SrNiBO4 (Ccc2)

The starting structure is that of CaAlBO4 (Ccc2), with Al replaced by Ni, and Ca replaced by Sr.

VASP relaxed the atoms and the lattice in PBE+U, with PBE PAW potentials (B, O, Ni_pv, Sr_sv), a 520 eV cutoff, Gaussian smearing of 0.05 eV, U = 6.2 eV on Ni d and 3×3×4 k-points along the computed cell's own vectors. r2SCAN was run once at that geometry, with no U, from the same starting spins. The spins are collinear and spin–orbit coupling is left out, so no moment has an orbital part. An atom's moment is the part within a sphere round it, so the atoms' moments needn't add up to the cell's. In a test, such moments on V to Ni lay typically 0.2 to 0.4 μB from measured ordered moments. In a test, a search of spin orders like the one below ended with antiparallel spins for three in four known antiferromagnets, and with parallel ones for seven in eight ferromagnets.

Computing times, on virtual CPUs of a shared Intel Xeon server
Method | k-points | Work | Runs | Total CPU time
PBE+U (VASP) | 3×3×4 | 1 cell of 28 atoms, relaxed | 22 | 15 h
r2SCAN (VASP) | 3×3×4 | 1 cell of 28 atoms, fixed geometry | 1 | 88 min
A total includes any relaxation, mostly from another method's geometry, and further runs for band edges, spin states, other properties or references, whose cells and meshes can differ.

The PBE+U formation energy is against the pure elements, each relaxed by the same method but with no U on Ni. It includes the fitted corrections of Wang et al. (2021) that the Materials Project uses: −0.687 eV for each O and −2.541 eV for each Ni. In a test on known compounds, such values lay typically 0.05 eV per atom from measured enthalpies, and over 0.18 in one case of ten. It doesn't show whether the crystal is stable against other compounds.

The crystal is orthorhombic (Ccc2). Its 28-atom cell in fractional coordinates:
a, b, c = 9.151, 9.151, 5.938 Å; α, β, γ = 90°, 90°, 121.68°
B 0.8418 0.6266 0.5197
B 0.3734 0.1582 0.0197
B 0.6266 0.8418 0.0197
B 0.1582 0.3734 0.5197
O 0.5341 0.7901 0.2199
O 0.2057 0.7258 0.013
O 0.5457 0.8072 0.8116
O 0.4543 0.1928 0.8116
O 0.8072 0.5457 0.3116
O 0.1928 0.4543 0.3116
O 0.2742 0.7943 0.513
O 0.0721 0.1968 0.5314
O 0.7901 0.5341 0.7199
O 0.7943 0.2742 0.013
O 0.9279 0.8032 0.5314
O 0.7258 0.2057 0.513
O 0.1968 0.0721 0.0314
O 0.4659 0.2099 0.2199
O 0.2099 0.4659 0.7199
O 0.8032 0.9279 0.0314
Ni 0.7015 0.3088 0.2645
Ni 0.2985 0.6912 0.2645
Ni 0.3088 0.7015 0.7645
Ni 0.6912 0.2985 0.7645
Sr 0.0479 0.2386 0.0062
Sr 0.2386 0.0479 0.5062
Sr 0.9521 0.7614 0.0062
Sr 0.7614 0.9521 0.5062

Spin moments in μB, in the same order of atoms:
PBE+U: 0.00 0.00 0.00 0.00 −0.13 0.00 0.13 −0.13 0.13 −0.13 0.00 0.00 −0.13 0.00 0.00 0.00 0.00 0.13 0.13 0.00 2.06 −2.06 2.06 −2.06 0.00 0.00 0.00 0.00
r2SCAN: 0.00 0.00 0.00 0.00 −0.16 0.00 0.15 −0.15 0.15 −0.15 0.00 0.00 −0.16 0.00 0.00 0.00 0.00 0.16 0.16 0.00 1.85 −1.85 1.85 −1.85 0.00 0.00 0.00 0.00

Property | Method and value
Net spin moment of the 28-atom cell | PBE+U gives 0.00 μB, r2SCAN gives 0.00 μB
Formation energy | PBE+U gives −2.342 eV/atom
Volume | PBE+U gives 15.11 Å³ per atom

In PBE+U the state given has antiparallel spins that cancel, and a gap at the computed k-points. Its spins started with sizes of 3 μB on Ni. The crystal was first relaxed from a start with parallel spins, and two other patterns of signs were then tried at that geometry. The lower lay 66 meV per atom of Ni below the first state, so it was relaxed in its turn and is the one given. The first had parallel spins, with a net moment of 12.00 μB for this cell. An order that wasn't tried may lie lower. The relaxation kept the symmetry of the atoms and their starting spins. Any distortions of under 0.02 Å were then averaged out.